Relaxed structures: InVO4

In InVO4, one In atom in 4 was replaced by Be, Y or Er. All runs used one cell of 24 atoms, in which the atoms and the lattice relaxed.

InVO4 (P2/c), relaxed in LDA (SIESTA):
{"group": "P2/c", "cell": {"a": 4.717, "b": 5.572, "c": 4.906, "beta": 92.51}, "sites": [["In", "2e", 0, 0.2041, 0.75], ["O", "4g", 0.2509, 0.1199, 0.113], ["O", "4g", 0.2901, 0.4079, 0.544], ["V", "2f", 0.5, 0.3198, 0.25]]}

Be substituting for In in InVO4 (P2/c), 1 in 4, spin-polarized, relaxed in PBEsol (VASP):
24
Lattice="-4.5488 0.0183 -5.0021 4.7492 0.0329 -4.7691 4.6393 -5.7175 0.1466" pbc="T T T"
V 2.38 -3.857 -8.479
In 0.126 -0.905 -8.329
O 3.686 -4.813 -7.649
O 3.652 -2.358 -7.381
O 1.471 -3.353 -6.98
Be 4.352 -3.695 -6.668
O 1.472 -0.699 -6.713
V 2.458 -1.801 -5.975
O -1.07 -0.873 -5.526
O 3.546 -3.609 -5.164
O -1.348 -3.491 -5.236
O 3.638 -0.761 -5.211
O 1.474 -2.336 -4.568
O 1.321 -4.969 -4.284
O 6.088 -2.234 -4.31
O 5.953 -5.056 -4.06
In 0.043 -1.03 -3.751
V 2.591 -3.862 -3.741
O 3.545 -5.019 -2.842
O 3.288 -2.398 -2.667
O 1.201 -3.463 -2.041
O 1.168 -0.817 -1.872
V 2.277 -1.929 -1.085
In 4.697 -4.704 -1.038

Be substituting for In in InVO4 (P2/c), 1 in 4, spin-polarized, relaxed in r2SCAN (VASP):
24
Lattice="-4.5659 0.006 -5.0202 4.7772 0.0296 -4.7956 4.6563 -5.6887 0.1335" pbc="T T T"
V 2.395 -3.843 -8.543
In 0.123 -0.924 -8.377
O 3.69 -4.816 -7.697
O 3.681 -2.349 -7.407
O 1.487 -3.352 -7.024
O 1.472 -0.689 -6.756
Be 4.325 -3.71 -6.711
V 2.469 -1.786 -6.025
O -1.066 -0.849 -5.535
O 3.576 -3.619 -5.194
O -1.327 -3.474 -5.241
O 3.654 -0.758 -5.244
O 1.501 -2.323 -4.597
O 1.334 -4.948 -4.319
O 6.129 -2.209 -4.337
O 5.979 -5.022 -4.115
V 2.618 -3.862 -3.791
In 0.065 -1.032 -3.759
O 3.561 -5.006 -2.862
O 3.29 -2.4 -2.674
O 1.156 -3.485 -2.036
O 1.189 -0.831 -1.88
In 4.718 -4.677 -1.06
V 2.325 -1.908 -1.075

Y substituting for In in InVO4 (P2/c), 1 in 4, relaxed in PBEsol (VASP):
24
Lattice="-4.5261 0 -4.9267 5.0788 0 -5.0168 4.8024 -5.5632 -0.0451" pbc="T T T"
V 2.885 -3.817 -8.723
In 0.507 -1.154 -8.748
O 4.052 -4.929 -8.109
O 3.897 -2.346 -7.628
O 1.824 -3.319 -7.247
O 1.597 -0.661 -6.941
Y 5.148 -4.266 -6.26
V 2.692 -1.771 -6.213
O 3.888 -0.675 -5.582
O -0.907 -0.661 -5.489
O -1.133 -3.319 -5.183
O 3.646 -3.258 -5.126
O 6.399 -2.346 -4.891
O 1.603 -2.227 -4.796
O 1.455 -4.9 -4.451
O 6.244 -4.929 -4.41
V 2.608 -3.789 -3.751
In 0.184 -1.154 -3.681
O 3.762 -4.9 -3.052
O 3.614 -2.227 -2.707
O 1.571 -3.258 -2.376
O 1.329 -0.675 -1.92
In 4.872 -4.406 -1.288
V 2.525 -1.771 -1.289

Y substituting for In in InVO4 (P2/c), 1 in 4, relaxed in r2SCAN (VASP):
24
Lattice="-4.5329 0 -4.9465 5.0843 0 -5.0351 4.8086 -5.5773 -0.0443" pbc="T T T"
V 2.887 -3.822 -8.756
In 0.501 -1.155 -8.786
O 4.051 -4.939 -8.14
O 3.9 -2.344 -7.659
O 1.823 -3.335 -7.274
O 1.605 -0.67 -6.983
Y 5.153 -4.283 -6.283
V 2.692 -1.778 -6.24
O 3.888 -0.681 -5.601
O -0.916 -0.67 -5.494
O -1.134 -3.335 -5.203
O 3.653 -3.266 -5.136
O 6.406 -2.344 -4.906
O 1.598 -2.225 -4.826
O 1.46 -4.907 -4.473
O 6.256 -4.939 -4.425
V 2.611 -3.8 -3.765
In 0.189 -1.155 -3.691
O 3.762 -4.907 -3.057
O 3.625 -2.225 -2.705
O 1.569 -3.266 -2.394
O 1.334 -0.681 -1.93
In 4.878 -4.42 -1.292
V 2.531 -1.778 -1.29

Y substituting for In in InVO4 (P2/c), 1 in 4, relaxed in LDA (SIESTA):
24
Lattice="-4.4868 0 -4.8709 5.0861 0 -5.0073 4.7864 -5.482 -0.0682" pbc="T T T"
V 2.918 -3.773 -8.678
In 0.551 -1.172 -8.683
O 4.076 -4.881 -8.068
O 3.926 -2.329 -7.571
O 1.845 -3.245 -7.233
O 1.626 -0.617 -6.889
Y 5.161 -4.183 -6.242
V 2.719 -1.735 -6.184
O 3.901 -0.639 -5.558
O -0.877 -0.617 -5.459
O -1.096 -3.245 -5.114
O 3.665 -3.193 -5.092
O 6.396 -2.329 -4.914
O 1.609 -2.224 -4.793
O 1.476 -4.858 -4.429
O 6.246 -4.881 -4.417
V 2.618 -3.742 -3.738
In 0.198 -1.172 -3.665
O 3.76 -4.858 -3.048
O 3.627 -2.224 -2.684
O 1.571 -3.193 -2.385
O 1.335 -0.639 -1.918
In 4.861 -4.302 -1.303
V 2.517 -1.735 -1.293

Er substituting for In in InVO4 (P2/c), 1 in 4, spin-polarized, relaxed in PBEsol (VASP):
24
Lattice="-4.5224 0 -4.9305 5.0616 0 -5.0087 4.792 -5.5674 -0.0391" pbc="T T T"
V 2.868 -3.813 -8.716
In 0.494 -1.152 -8.74
O 4.035 -4.925 -8.1
O 3.875 -2.34 -7.628
O 1.806 -3.318 -7.241
O 1.586 -0.661 -6.933
Er 5.129 -4.304 -6.251
V 2.686 -1.775 -6.21
O 3.876 -0.675 -5.574
O -0.912 -0.661 -5.491
O -1.133 -3.318 -5.183
O 3.64 -3.266 -5.13
O 6.383 -2.34 -4.874
O 1.601 -2.23 -4.788
O 1.446 -4.902 -4.445
O 6.223 -4.925 -4.403
V 2.598 -3.79 -3.747
In 0.18 -1.152 -3.684
O 3.75 -4.902 -3.049
O 3.595 -2.23 -2.706
O 1.556 -3.266 -2.363
O 1.321 -0.675 -1.919
In 4.859 -4.414 -1.281
V 2.51 -1.775 -1.284

Er substituting for In in InVO4 (P2/c), 1 in 4, spin-polarized, relaxed in r2SCAN (VASP):
24
Lattice="-4.5283 0 -4.9447 5.0727 0 -5.0272 4.8005 -5.5757 -0.0413" pbc="T T T"
In 0.495 -1.154 -8.772
V 2.877 -3.819 -8.746
O 4.04 -4.933 -8.123
O 3.887 -2.339 -7.652
O 1.811 -3.329 -7.269
O 1.596 -0.666 -6.968
Er 5.141 -4.304 -6.274
V 2.69 -1.778 -6.233
O 3.88 -0.679 -5.59
O -0.915 -0.666 -5.496
O -1.13 -3.329 -5.196
O 3.65 -3.272 -5.139
O 6.394 -2.339 -4.896
O 1.598 -2.227 -4.815
O 1.454 -4.906 -4.466
O 6.241 -4.933 -4.424
V 2.604 -3.798 -3.76
In 0.185 -1.154 -3.693
O 3.755 -4.906 -3.054
O 3.611 -2.227 -2.705
O 1.558 -3.272 -2.381
O 1.329 -0.679 -1.93
In 4.869 -4.421 -1.288
V 2.519 -1.778 -1.287
